Relaxed structures: TaRh2

Films of TaRh2 were cut with (001) or (101) faces. Each has the bulk's composition, and bare surfaces. Indices refer to the conventional cell of the ordered crystal (I41/amd). On the cubic axes of the simpler crystal in which Rh and Ta aren't told apart, (001) is of the type {100} and (101) is of the type {610}. The in-plane lattice was held at the bulk's, and all atoms relaxed.

TaRh2 (I41/amd), relaxed in r2SCAN+SOC:
{"group": "I4_1/amd", "origin": 2, "cell": {"a": 3.854, "c": 24.062}, "sites": [["Rh", "8e", 0, 0.25, 0.1256], ["Rh", "8e", 0, 0.25, 0.7917], ["Ta", "8e", 0, 0.25, 0.298]]}

The (001) surface of TaRh2 (I41/amd), 12.0 Å film, relaxed in r2SCAN:
12
Lattice="3.8535 0 0 0 3.8535 0 0 0 22.9484" pbc="T T F"
Rh 0 0 6.52
Ta 1.927 1.927 6.653
Rh 1.927 0 8.471
Rh 0 1.927 8.465
Ta 1.927 1.927 10.329
Rh 0 0 10.478
Rh 0 1.927 12.471
Ta 1.927 0 12.62
Rh 0 0 14.483
Rh 1.927 1.927 14.477
Ta 1.927 0 16.295
Rh 0 1.927 16.429

The (001) surface of TaRh2 (I41/amd), 12.0 Å film, relaxed in PBEsol:
12
Lattice="3.8382 0 0 0 3.8382 0 0 0 22.9484" pbc="T T F"
Rh 0 0 6.553
Ta 1.919 1.919 6.671
Rh 1.919 0 8.491
Rh 0 1.919 8.481
Ta 1.919 1.919 10.34
Rh 0 0 10.481
Rh 0 1.919 12.468
Ta 1.919 0 12.608
Rh 0 0 14.467
Rh 1.919 1.919 14.457
Ta 1.919 0 16.277
Rh 0 1.919 16.395

The (001) surface of TaRh2 (I41/amd), 12.0 Å film, relaxed in r2SCAN+SOC:
12
Lattice="3.8535 0 0 0 3.8535 0 0 0 22.9484" pbc="T T F"
Rh 0 0 6.52
Ta 1.927 1.927 6.653
Rh 1.927 0 8.471
Rh 0 1.927 8.466
Ta 1.927 1.927 10.329
Rh 0 0 10.479
Rh 0 1.927 12.469
Ta 1.927 0 12.619
Rh 0 0 14.482
Rh 1.927 1.927 14.477
Ta 1.927 0 16.295
Rh 0 1.927 16.428

The (101) surface of TaRh2 (I41/amd), 7.6 Å film, relaxed in r2SCAN:
24
Lattice="3.8535 0 0 -1.9267 12.188 0 0 0 20.2188" pbc="T T F"
Rh 0 5.84 6.83
Ta 1.927 4.043 6.871
Ta 1.927 7.703 7.213
Rh 0 9.688 7.403
Rh 1.927 11.818 7.65
Rh 1.927 1.708 8.025
Rh 0 3.627 8.503
Rh 1.927 5.626 8.758
Rh 0 7.564 9.029
Ta 1.927 9.769 9.189
Rh 0 11.554 9.519
Ta 0 1.188 9.655
Ta 1.927 3.527 10.564
Rh 0 5.349 10.7
Ta 1.927 7.134 11.03
Rh 0 9.339 11.19
Rh 1.927 11.277 11.46
Rh 1.927 1.088 11.716
Rh 0 3.007 12.194
Rh 1.927 5.085 12.569
Rh 0 7.215 12.816
Ta 1.927 9.201 13.005
Ta 0 0.672 13.348
Rh 0 11.063 13.389

The (101) surface of TaRh2 (I41/amd), 7.6 Å film, relaxed in PBEsol:
24
Lattice="3.8382 0 0 -1.9191 12.115 0 0 0 20.2188" pbc="T T F"
Rh 0 5.819 6.843
Ta 1.919 4.012 6.859
Ta 1.919 7.683 7.217
Rh 0 9.658 7.433
Rh 1.919 11.755 7.681
Rh 1.919 1.699 8.05
Rh 0 3.611 8.485
Rh 1.919 5.601 8.75
Rh 0 7.522 9.03
Ta 1.919 9.707 9.211
Rh 0 11.499 9.543
Ta 0 1.189 9.693
Ta 1.919 3.498 10.526
Rh 0 5.303 10.676
Ta 1.919 7.095 11.008
Rh 0 9.28 11.189
Rh 1.919 11.201 11.469
Rh 1.919 1.076 11.734
Rh 0 2.988 12.169
Rh 1.919 5.047 12.538
Rh 0 7.144 12.786
Ta 1.919 9.119 13.002
Ta 0 0.675 13.359
Rh 0 10.983 13.376

The (101) surface of TaRh2 (I41/amd), 7.6 Å film, relaxed in r2SCAN+SOC:
24
Lattice="3.8535 0 0 -1.9268 12.1841 0 0 0 20.2188" pbc="T T F"
Rh 0 5.838 6.833
Ta 1.927 4.041 6.871
Ta 1.927 7.698 7.211
Rh 0 9.682 7.398
Rh 1.927 11.815 7.649
Rh 1.927 1.709 8.024
Rh 0 3.627 8.508
Rh 1.927 5.624 8.762
Rh 0 7.563 9.031
Ta 1.927 9.764 9.19
Rh 0 11.548 9.515
Ta 0 1.19 9.658
Ta 1.927 3.524 10.561
Rh 0 5.349 10.703
Ta 1.927 7.134 11.028
Rh 0 9.335 11.188
Rh 1.927 11.274 11.457
Rh 1.927 1.086 11.711
Rh 0 3.005 12.194
Rh 1.927 5.083 12.57
Rh 0 7.216 12.82
Ta 1.927 9.2 13.007
Ta 0 0.672 13.348
Rh 0 11.06 13.386
